Relaxed structures: Mo2S3Se

One point defect at a time was put into Mo2S3Se: S-on-Se antisite; Mo vacancy (next to 3 S and 3 Se); Se interstitial. The perfect cell has 24 atoms. Its lattice was held, and the atoms relaxed.

A neutral Mo vacancy (next to 3 S and 3 Se) in Mo2S3Se (P3m1), 24-atom cell, spin-polarized, relaxed in PBE+D3(BJ) (GPAW):
{"group": "P3m1", "cell": {"a": 6.357, "c": 12.221}, "sites": [["Mo", "1b", "1/3", "2/3", 0.7553], ["Mo", "3d", 0.3334, 0.1667, 0.7541], ["Mo", "3d", 0.5018, 0.0036, 0.2354], ["S", "1a", 0, 0, 0.6267], ["S", "1a", 0, 0, 0.8811], ["S", "1b", "1/3", "2/3", 0.1117], ["S", "3d", 0.0012, 0.5006, 0.627], ["S", "3d", 0.3186, 0.1593, 0.1212], ["S", "3d", 0.5007, 0.0014, 0.8819], ["Se", "1b", "1/3", "2/3", 0.376], ["Se", "3d", 0.3329, 0.1664, 0.3826]]}

A neutral Se interstitial in Mo2S3Se (P3m1), 24-atom cell, relaxed in PBE+D3(BJ) (GPAW):
25
Lattice="6.3572 0 0 -3.1786 5.5055 0 0 0 12.2207" pbc="T T T"
S 3.934 2.241 1.082
S 0.729 2.265 1.097
S -0.837 5.032 1.093
S 2.31 5.053 1.082
Mo 3.871 4.08 2.538
Mo 2.326 1.389 2.597
Mo 5.509 1.355 2.644
Mo 0.769 4.087 2.597
Se -0.923 4.982 4.127
Se 3.904 2.296 4.34
Se 2.343 4.999 4.34
Se 0.748 2.276 4.375
Se 3.227 0.037 6.188
S 0.812 0.5 7.934
S -0.758 3.219 7.934
S 2.388 3.223 7.92
S 4.029 0.501 8.148
Mo -0.735 1.42 9.544
Mo 2.371 1.418 9.528
Mo -2.368 4.148 9.467
Mo 0.816 4.111 9.528
S 0.818 0.452 11.042
S 3.985 0.475 11.037
S -0.797 3.248 11.042
S 2.415 3.239 11.041
